Tetragonal TiVW from first principles

The starting structure is a calculated one from the Alexandria database (agm005611448).

Method
PBEsol: plane-wave DFT, gave the structure
HSE06: hybrid DFT, relaxed for itself

Computing times, on virtual CPUs of a shared AMD EPYC server
Method | k-points | One run
PBEsol | 13×13×4 | 36 s on 1 CPU
r2SCAN | 13×13×4 | 43 s on 1 CPU
HSE06 | 11×11×3 | 72 s on 4 CPUs
PBEsol+DMFT (w2dynamics) | 14×14×4 | not given
One run is the wall time to compute the 6-atom cell from scratch, at fixed geometry with those k-points, plus any analysis of its bands, orbitals and charges, which differs between methods. DMFT's k-points and times are for primitive cells, which can have fewer atoms, and one run covers its bands and all the iterations of its loop.

The plasma energy is the unscreened one, from the bands' slopes on the Fermi surface, which was sampled on a fine grid of its own, and not on the k-mesh. It is not the plasmon's energy, which is shifted by transitions between bands. Among metals that have been measured, Drude fits to optical data mostly come within 10% of such values for simple and noble metals. They are up to about 40% lower for transition metals and their compounds, and lower still for strongly correlated ones. The mean over directions is a root mean square, and can be far from the value in any one direction: here the values in the basal plane and along c differ by a factor of up to 1.6. Spin-orbit coupling can matter with W: in tests on metals with 5d elements, it lowered the plasma energy by 5% typically and 17% at most. The resistivity is only the part that phonons cause in a perfect, ordered crystal, by the Boltzmann equation with harmonic phonons and no thermal expansion. In tests, half of 74 compounds measured 1.1 to 2 times r2SCAN's value, or 1.2 to 2.1 times PBEsol's, in part from their defects. A quarter measured more, carbides often several times as much, and a few about a third less than was computed. Spin-orbit coupling is left out, and can matter with W: in tests with Ta, W, Re, Ir and Pt, leaving it out put the resistivity 4 to 36% low. With a mean free path under about 3 nm a real metal's resistivity begins to saturate. That is left out, and may be why PBEsol puts titanium's and vanadium's about 25% high. The mean over directions is the inverse of the mean conductivity, and is near a polycrystal's value. HSE06 tends to make a metal's bands too wide and its moments too large, so a GGA is often nearer to measurement.

Structure
The crystal is tetragonal (P4/nmm). Its primitive cell in fractional coordinates:
a, b, c = 3.087, 3.087, 9.402 Å; α, β, γ = 90°, 90°, 90°
Ti 0.5 0 0.0985
Ti 0 0.5 0.9015
V 0.5 0 0.4188
V 0 0.5 0.5812
W 0.5 0 0.7343
W 0 0.5 0.2657

Properties
Formation energy (eV/atom): PBEsol gives 0.008, HSE06 gives 0.046
Volume per atom (Å³): PBEsol gives 14.93, HSE06 gives 15.25
Resistivity from phonons at 300 K (mean over directions), in μΩ cm: PBEsol gives 43.5
Drude plasma energy (mean over directions), in eV: PBEsol gives 5.47

It has no band gap in PBEsol, and the states at the Fermi level are mainly Ti d and V d. It has none in HSE06 either. Dynamical mean-field theory (PBEsol+DMFT in w2dynamics; U = 3.7 eV and J = 0.57 eV on Ti d; U = 4.9 eV and J = 0.64 eV on V d) describes the paramagnet at 600 K. Such results depend on U and J. The paramagnet is a Fermi liquid. It has a mass enhancement of 1.2 and no large unscreened d moment.

Stability
At 0 K, PBEsol finds no imaginary vibration in a supercell of 192 atoms, though r2SCAN in a DFT program finds an imaginary vibration in a supercell of 192 atoms, which may only come from too few k-points.